Relaxed structures: Ag4TeO4S

In Ag4TeO4S, one Ag atom in 16 (6-fold site) was replaced by Ti, Fe or W. All runs used one cell of 40 atoms, in which the atoms and the lattice relaxed.

Ag4TeO4S (P213), relaxed in PBEsol:
{"group": "P2_13", "cell": {"a": 8.646}, "sites": [["Ag", "4a", 0.0075, 0.4925, 0.5075], ["Ag", "12b", 0.0292, 0.0928, 0.2929], ["O", "4a", 0.2237, 0.7237, 0.7763], ["O", "12b", 0.0106, 0.721, 0.9638], ["S", "4a", 0.1255, 0.6256, 0.8744], ["Te", "4a", 0.1842, 0.8158, 0.3158]]}

Ti substituting for Ag (6-fold site) in Ag4TeO4S (P213), 1 in 16, spin-polarized, relaxed in PBEsol:
40
Lattice="8.8787 -0.0682 -0.0216 -0.0718 8.501 -0.0337 -0.0223 -0.0348 8.791" pbc="T T T"
O 6.233 8.05 -0.017
O 1.771 4.871 0.098
O 4.182 6.752 0.289
Ag 2.321 8.43 0.547
Ag 8.539 7.849 0.665
S 5.345 7.383 1.014
Te 7.424 2.896 1.682
O 6.118 6.334 1.722
O 4.847 8.45 1.929
Ag 0.385 4.954 2.044
O 3.847 3.844 2.287
O 2.128 2.156 2.66
Ti 0.486 1.174 2.754
Te 1.684 7.2 3.058
S 3.147 3.09 3.337
Ag 7.751 6.602 3.491
Ag 6.118 4.32 3.598
O 7.728 0.374 3.826
O 4.094 2.236 4.096
Ag 4.187 8.361 4.101
O 2.383 3.985 4.239
O 0.183 2.177 4.596
Ag 8.726 4.446 4.801
Ag 3.597 5.852 5.003
S 8.023 1.134 5.138
O 6.825 1.786 5.627
Ag 1.94 8.15 5.702
Te 6.223 5.847 5.861
O 8.647 0.252 6.132
Ag 4.929 3.436 6.191
O 1.588 5.835 6.642
Ag 4.523 7.911 6.791
O 0.308 3.828 7.172
Te 3.117 1.696 7.391
S 0.859 5.122 7.714
Ag 6.746 4.3 8.19
O 8.575 5.874 8.177
Ag 0.528 1.871 8.702
Ag 5.496 1.865 8.721
Ag 3.996 4.266 8.677

Fe substituting for Ag (6-fold site) in Ag4TeO4S (P213), 1 in 16, spin-polarized, relaxed in PBEsol:
40
Lattice="8.6742 0.0292 -0.0065 0.0293 8.588 -0.0142 -0.0066 -0.0143 8.7009" pbc="T T T"
Ag 0.735 2.351 0.012
O 1.848 4.691 0.052
O 6.254 8.216 0.085
O 4.357 6.705 0.281
Ag 8.53 8.38 0.513
Ag 2.533 0.192 0.661
S 5.377 7.48 1.072
Te 7.198 2.682 1.61
Ag 8.564 5.085 1.879
O 6.187 6.588 1.915
O 4.647 8.506 1.89
O 3.973 4.104 2.365
O 2.283 2.348 2.462
Fe 0.64 1.202 2.623
Te 1.551 7.218 2.784
S 3.201 3.208 3.271
Ag 6.135 4.521 3.467
O 4.16 2.361 4.041
Ag 7.822 6.834 4.006
Ag 4.402 0.011 4.239
O 2.392 4.034 4.222
O 6.796 0.336 4.353
O 0.003 1.853 4.415
Ag 8.678 4.299 4.541
Ag 3.52 6.055 4.641
S 7.654 1.135 5.288
Ag 1.878 8.315 5.277
Te 5.988 5.873 5.889
O 6.867 2.124 6.032
Ag 4.716 3.481 6.115
O 8.412 0.238 6.197
O 1.903 6.192 6.814
Ag 4.225 7.814 6.846
O 0.385 4.254 6.856
Te 2.87 1.631 7.082
S 1.05 5.348 7.663
Ag 6.839 4.147 7.993
O 8.626 6.171 8.314
Ag 5.264 1.8 8.446
Ag 4.154 4.317 8.684

Fe substituting for Ag (6-fold site) in Ag4TeO4S (P213), 1 in 16, spin-polarized, relaxed in r2SCAN:
40
Lattice="8.7736 0.0177 -0.0176 0.0177 8.7186 -0.0036 -0.0177 -0.0035 8.7482" pbc="T T T"
Ag 0.812 2.441 0.012
Ag 4.222 4.438 -0.008
O 1.87 4.752 0.001
O 6.279 8.312 0.067
O 4.406 6.813 0.346
Ag 8.598 8.592 0.318
Ag 2.537 0.114 0.71
S 5.441 7.6 1.087
Te 7.311 2.765 1.587
Ag 8.639 5.222 1.873
O 6.269 6.727 1.923
O 4.736 8.634 1.9
O 3.957 4.151 2.383
O 2.295 2.38 2.491
Fe 0.606 1.217 2.612
Te 1.504 7.334 2.851
S 3.211 3.242 3.285
Ag 6.19 4.563 3.44
O 4.188 2.405 4.028
Ag 7.867 6.901 4.101
Ag 4.461 0.041 4.257
O 2.419 4.049 4.252
O 6.881 0.341 4.439
O 0.013 1.816 4.485
Ag 0.012 4.286 4.55
Ag 3.492 6.178 4.583
S 7.745 1.145 5.346
Ag 1.877 8.449 5.365
Te 5.956 5.906 5.883
O 6.976 2.169 6.052
Ag 4.738 3.458 6.16
O 8.467 0.259 6.285
O 1.915 6.281 6.846
O 0.358 4.394 6.889
Ag 4.264 7.879 6.884
Te 2.931 1.595 7.171
S 1.057 5.45 7.694
Ag 6.907 4.224 7.979
O 0.005 6.262 8.379
Ag 5.322 1.859 8.559
